Relaxed structures: Gd2SnS5

In Gd2SnS5, one Gd atom in 8 was replaced by Ca or Hf. All runs used one cell of 32 atoms, in which the atoms and the lattice relaxed.

Gd2SnS5 (Pbam), spin-polarized, relaxed in PBEsol:
{"group": "Pbam", "cell": {"a": 7.644, "b": 11.248, "c": 3.804}, "sites": [["Gd", "4g", 0.0352, 0.3277, 0], ["S", "2d", 0, 0.5, 0.5], ["S", "4g", 0.1746, 0.0945, 0], ["S", "4h", 0.1742, 0.8031, 0.5], ["Sn", "2b", 0, 0, 0.5]]}

Gd2SnS5 (Pbam), spin-polarized, relaxed in r2SCAN:
{"group": "Pbam", "cell": {"a": 7.794, "b": 11.367, "c": 3.836}, "sites": [["Gd", "4g", 0.0312, 0.327, 0], ["S", "2d", 0, 0.5, 0.5], ["S", "4g", 0.1701, 0.0939, 0], ["S", "4h", 0.1736, 0.8058, 0.5], ["Sn", "2b", 0, 0, 0.5]]}

Gd2SnS5 (Pbam), spin-polarized, relaxed in HSE06:
{"group": "Pbam", "cell": {"a": 7.771, "b": 11.337, "c": 3.829}, "sites": [["Gd", "4g", 0.0317, 0.3269, 0], ["S", "2d", 0, 0.5, 0.5], ["S", "4g", 0.1697, 0.0933, 0], ["S", "4h", 0.1732, 0.8061, 0.5], ["Sn", "2b", 0, 0, 0.5]]}

Gd2SnS5 (Pbam), spin-polarized, relaxed in HSEsol:
{"group": "Pbam", "cell": {"a": 7.672, "b": 11.243, "c": 3.797}, "sites": [["Gd", "4g", 0.0336, 0.3272, 0], ["S", "2d", 0, 0.5, 0.5], ["S", "4g", 0.1715, 0.0931, 0], ["S", "4h", 0.1734, 0.8053, 0.5], ["Sn", "2b", 0, 0, 0.5]]}

Ca substituting for Gd in Gd2SnS5 (Pbam), 1 in 8, spin-polarized, relaxed in PBEsol:
32
Lattice="0 0 7.6829 7.5939 0.0122 0 0.0181 11.1087 0" pbc="T T T"
S 1.517 0.722 0
Gd 4.226 1.955 0
Ca 0.455 3.583 0
S 5.236 4.71 0
S 2.377 6.554 0
Gd 7.177 7.412 0
Gd 3.341 9.279 0
S 6.199 10.146 0
S 3.813 0.035 1.931
S 6.368 2.242 1.932
S 2.619 3.316 1.94
S 0.019 5.557 1.942
Sn 3.785 5.575 1.91
S 5.001 7.824 1.921
S 1.22 8.855 1.942
Sn 7.599 11.115 1.919
S 1.421 0.912 3.841
Gd 4.231 1.94 3.841
Gd 0.413 3.645 3.841
S 5.236 4.679 3.841
S 2.379 6.491 3.841
Gd 7.169 7.455 3.841
Gd 3.382 9.232 3.841
S 6.187 10.176 3.841
S 2.619 3.316 5.743
S 0.019 5.557 5.741
S 1.22 8.855 5.741
S 3.813 0.035 5.752
S 6.368 2.242 5.751
Sn 3.785 5.575 5.773
S 5.001 7.824 5.761
Sn 7.599 11.115 5.764

Ca substituting for Gd in Gd2SnS5 (Pbam), 1 in 8, spin-polarized, relaxed in r2SCAN:
32
Lattice="0 0 7.7057 7.7577 0.0152 0 0.0225 11.3234 0" pbc="T T T"
S 1.422 0.883 0
Gd 4.22 2.001 0
Ca 0.37 3.649 0
S 5.27 4.725 0
S 2.503 6.699 0
Gd 7.438 7.59 0
Gd 3.521 9.418 0
S 6.406 10.305 0
S 3.886 0.019 1.932
Sn 7.743 0.017 1.922
S 6.449 2.222 1.943
Sn 3.879 5.672 1.917
S 5.161 7.905 1.921
S 1.302 9.099 1.939
S 2.635 3.441 1.952
S 0.023 5.677 1.955
S 1.366 0.996 3.853
Gd 4.233 1.986 3.853
Gd 0.32 3.696 3.853
S 5.281 4.707 3.853
S 2.525 6.677 3.853
Gd 7.438 7.63 3.853
Gd 3.567 9.384 3.853
S 6.403 10.321 3.853
S 3.886 0.019 5.774
Sn 7.743 0.017 5.784
S 6.449 2.222 5.763
S 2.635 3.441 5.754
S 0.023 5.677 5.751
Sn 3.879 5.672 5.789
S 5.161 7.905 5.785
S 1.302 9.099 5.767

Hf substituting for Gd in Gd2SnS5 (Pbam), 1 in 8, spin-polarized, relaxed in PBEsol:
32
Lattice="0 0 7.5833 7.5746 -0.012 0 -0.0174 11.2745 0" pbc="T T T"
S 1.261 1.257 0
Gd 4.019 1.934 0
Hf 0.126 3.666 0
S 5.127 4.492 0
S 2.498 6.768 0
Gd 7.342 7.574 0
Gd 3.576 9.32 0
S 6.261 10.168 0
S 6.275 2.24 1.818
S 2.356 3.445 1.81
S 0.006 5.532 1.782
Sn 0.022 0 1.89
S 3.783 0.01 1.901
Sn 3.768 5.633 1.89
S 5.153 7.829 1.909
S 1.344 9.062 1.898
S 1.316 1.114 3.792
Gd 3.984 1.955 3.792
Gd 0.244 3.676 3.792
S 5.085 4.53 3.792
S 2.429 6.705 3.792
Gd 7.312 7.536 3.792
Gd 3.542 9.308 3.792
S 6.262 10.171 3.792
Sn 0.022 0 5.693
S 3.783 0.01 5.683
Sn 3.768 5.633 5.693
S 5.153 7.829 5.674
S 1.344 9.062 5.685
S 6.275 2.24 5.765
S 2.356 3.445 5.774
S 0.006 5.532 5.802

Hf substituting for Gd in Gd2SnS5 (Pbam), 1 in 8, spin-polarized, relaxed in r2SCAN:
32
Lattice="0 0 7.6726 7.7184 -0.0081 0 -0.0117 11.3555 0" pbc="T T T"
S 1.244 1.268 0
Gd 4.049 1.965 0
Hf 0.041 3.692 0
S 5.197 4.541 0
S 2.588 6.79 0
Gd 7.517 7.64 0
Gd 3.683 9.376 0
S 6.415 10.263 0
S 6.397 2.242 1.845
S 0.013 5.559 1.79
Sn 0.018 0.006 1.91
S 3.853 0.01 1.917
S 2.442 3.482 1.869
Sn 3.847 5.67 1.922
S 5.257 7.862 1.937
S 1.362 9.152 1.922
S 1.314 1.094 3.836
Gd 4.03 1.985 3.836
Gd 0.247 3.689 3.836
S 5.176 4.588 3.836
S 2.499 6.736 3.836
Gd 7.474 7.618 3.836
Gd 3.633 9.374 3.836
S 6.406 10.28 3.836
S 5.257 7.862 5.735
Sn 0.018 0.006 5.762
S 3.853 0.01 5.755
S 6.397 2.242 5.828
S 2.442 3.482 5.804
Sn 3.847 5.67 5.751
S 1.362 9.152 5.751
S 0.013 5.559 5.882
